Orthorhombic ErV2SiC from first principles

The starting structure is that of PrRu2SiC (Cmcm), with Pr replaced by Er, and Ru replaced by V.

Method
VASP relaxed the atoms and the lattice in PBE, with PBE PAW potentials (C, Si, V_pv, Er_3), a 520 eV cutoff, Gaussian smearing of 0.1 eV and 8×8×4 k-points along the computed cell's own vectors. The spins are collinear and spin–orbit coupling is left out, so no moment has an orbital part. An atom's moment is the part within a sphere round it, so the atoms' moments needn't add up to the cell's.

Computing times, on virtual CPUs of a shared server
Method | k-points | Work | Runs | Total CPU time
PBE (VASP) | 8×8×4 | 1 cell of 10 atoms, relaxed | 5 | 2.6 h
A total includes any relaxation, mostly from another method's geometry, and further runs for band edges, spin states, other properties or references, whose cells and meshes can differ.

The 4f electrons of Er are frozen in the core, as in Er³⁺, so no computed moment includes theirs. By Hund's rules the free ion has 9 μB, from spin and orbit together, and a crystal's field can lower that. The PBE formation energy is against the pure elements, each relaxed by the same method, and has no fitted corrections. In a test on known compounds, such values lay typically 0.05 eV per atom from measured enthalpies, and over 0.18 in one case of ten. It doesn't show whether the crystal is stable against other compounds.

Structure
The crystal is orthorhombic (Cmcm). Its 10-atom cell in POSCAR format:
ErV2SiC
1.0
1.8067 -5.5758 0
1.8067 5.5758 0
0 0 7.4297
C Si V Er
2 2 4 2
Direct
0 0 0.5
0 0 0
0.2561 0.7439 0.75
0.7439 0.2561 0.25
0.8316 0.1684 0.5601
0.1684 0.8316 0.4399
0.1684 0.8316 0.0601
0.8316 0.1684 0.9399
0.5334 0.4666 0.75
0.4666 0.5334 0.25

Spin moments in μB, without the 4f electrons of Er, in the same order of atoms:
PBE: 0.00 0.00 0.00 0.00 0.00 0.00 0.00 0.00 0.00 0.00

Results
Net spin moment of the 10-atom cell, without the 4f electrons of Er: PBE gives 0.00 μB
Formation energy: PBE gives −0.493 eV/atom
Volume: PBE gives 14.97 Å³ per atom

In PBE the state given has no atom with a moment of 0.1 μB or more, and no gap or one of under 0.1 eV. Its spins started with sizes of 2.5 μB on V. The crystal was first relaxed from a start with parallel spins, and two other patterns of signs were then tried at that geometry. Both ended with much the same moments as the first. An order that wasn't tried may lie lower. The relaxation kept the symmetry of the atoms and their starting spins. Any distortions of under 0.02 Å were then averaged out.